Crystal record: In3Na5O4 (Cm)

This crystal was modelled from In3Cu5O4 (Cm; itself made from Cu2O by substitution) by replacing Cu by Na.

Our DFT code relaxed the cell in PBEsol, with our DFT code's soft PAW datasets, plane waves to 420 eV, Gaussian smearing of 0.1 eV. A copy was also relaxed with the machine-learned potential MACE-MPA-0.

Computing times, on virtual CPUs of a shared Intel Xeon (Granite Rapids) server
Method | k-points | One run
PBEsol (our DFT code) | 7×7×3 | 3.9 min on 1 CPU
r2SCAN (our DFT code) | 7×7×3 | 99 s on 1 CPU
HSE06+D3(BJ)-ATM (our DFT code) | 4×4×2 | 4 min on 2 CPUs
MACE-MPA-0 | n/a | under 1 s on 1 CPU
One run is the wall time to compute the 12-atom cell from scratch, at fixed geometry with those k-points, plus any analysis of its bands, orbitals and charges, which differs between methods.

An atom moved by 1.0 Å as the cell relaxed, so its bonds may not be those that it was built with. A machine-learned potential finds that this structure, once disturbed, distorts and gains at least 127 meV per atom. The density of states is a broadened average over interpolated bands, and can be 20% or more from the value at the Fermi level itself.

{"space_group": "Cm (No. 8)", "abc_angstrom": [6.863, 6.75, 10.714], "angles": [90, 91.63, 90], "sites": [["O", "2a", 0.4866, 0, 0.7539], ["O", "2a", 0.0418, 0, 0.8296], ["O", "2a", 0.4824, 0, 0.2574], ["O", "2a", 0.9892, 0, 0.5049], ["Na", "4b", 0.0361, 0.2096, 0.663], ["Na", "2a", 0.7471, 0, 0.8823], ["Na", "2a", 0.7302, 0, 0.3935], ["Na", "2a", 0.2353, 0, 0.3893], ["In", "2a", 0.3105, 0, 0.9034], ["In", "4b", 0.4523, 0.2428, 0.1299]]}

Formation energy (eV/atom): PBEsol gives −0.913, MACE-MPA-0 gives −1.031
Volume per atom (Å³): PBEsol gives 20.67, MACE-MPA-0 gives 21.89
Density of states within 0.4 eV of E_F (states/eV per atom): PBEsol gives 0.19

It has no band gap in PBEsol, and the states at the Fermi level are mainly In p and O p. Local-orbital PBE in the program CP2K has no result, as it failed a test of convergence.

At 0 K, MACE-MPA-0 finds it unstable, with imaginary vibration at the zone centre (down to 60i cm⁻¹).